Relaxed structures: SiSSe

The amount of P in SiSSe was varied, by putting it in place of one Se atom (site 1 of 4) in cells of 36, 24 and 12 atoms. In each cell the atoms and the lattice relaxed.

P substituting for Se (site 1 of 4) in SiSSe (P1), 8.33% P, spin-polarized, relaxed in PBEsol (VASP):
36
Lattice="0.1274 -0.0081 8.8926 -8.3515 -2.8384 4.3285 -0.0346 -11.2338 0.0114" pbc="T T T"
Se -1.385 -11.34 2.197
Se -4.137 -8.428 2.165
S -1.56 -5.599 2.204
S -4.035 -2.845 2.197
Si -2.76 -9.85 3.304
Si -2.824 -4.248 3.293
S -4.114 -11.15 4.359
Se -6.945 -8.561 4.372
Se -1.32 -8.449 4.39
S -4.238 -5.433 4.373
P -7.104 -2.822 4.433
Se -1.379 -2.934 4.48
Si -5.495 -9.941 5.479
Si -5.592 -4.14 5.456
S -6.747 -11.301 6.569
Se -1.316 -11.242 6.637
Se -4.151 -8.477 6.612
Se -6.922 -5.629 6.588
S -4.287 -2.843 6.592
S -1.14 -5.691 6.663
Si -5.535 -12.686 7.683
Si -5.548 -7.055 7.728
Si 0.068 -1.417 7.853
S -6.886 -8.355 8.798
Se -4.094 -5.649 8.808
S -1.321 -2.758 8.824
S -6.868 -2.662 8.796
Se -4.106 -11.353 8.868
S -1.281 -8.26 8.899
Si -8.257 -12.642 9.904
Si -8.262 -7.14 9.908
Si -2.636 -6.979 9.959
Si -2.65 -1.53 9.955
S -7.019 -11.286 11.029
Se -6.904 -5.688 11.041
Si -8.26 -9.9 12.099

P substituting for Se (site 1 of 4) in SiSSe (P1), 12.5% P, spin-polarized, relaxed in PBEsol (VASP):
24
Lattice="5.547 -5.5744 0.0995 -0.1417 0.0121 -8.9232 8.2968 2.8401 -4.3297" pbc="T T T"
Se 12.371 -2.824 -10.967
Se 9.598 0.066 -10.994
Si 5.373 -1.399 -9.95
Si 10.992 -1.335 -9.856
S 3.963 -2.577 -8.861
S 9.653 -2.646 -8.795
Se 6.812 -0.067 -8.777
P 1.11 0.042 -8.827
Si 2.616 -1.27 -7.792
Si 8.279 -1.431 -7.672
S 7.033 -2.799 -6.581
S 3.92 0.016 -6.646
Se 12.43 -2.743 -6.502
Se 9.634 0.011 -6.522
Si 8.248 -4.176 -5.462
Si 8.248 1.436 -5.377
Se 4.133 -2.779 -4.432
S 6.87 0.09 -4.396
S 1.341 0.182 -4.435
Se 9.666 -2.846 -4.259
Si 5.542 1.317 -3.263
Si 5.534 -4.139 -3.24
S 6.763 -2.78 -2.107
S 4.294 -0.016 -2.127

P substituting for Se (site 1 of 4) in SiSSe (P1), 25% P, spin-polarized, relaxed in PBEsol (VASP):
12
Lattice="-2.6048 2.7318 4.4509 2.7965 -2.7573 4.5963 5.4896 5.5767 0.1092" pbc="T T T"
Si 2.834 4.07 1.161
S 1.586 2.748 2.315
Se 4.269 5.466 2.305
Si 2.798 1.365 3.441
Si 2.888 6.949 3.47
S 1.404 0.175 4.535
S 1.537 5.569 4.454
P -1.358 2.805 4.552
Se 4.189 2.706 4.663
Si 0.076 1.465 5.643
S 1.404 2.717 6.803
Se 4.261 5.518 6.854
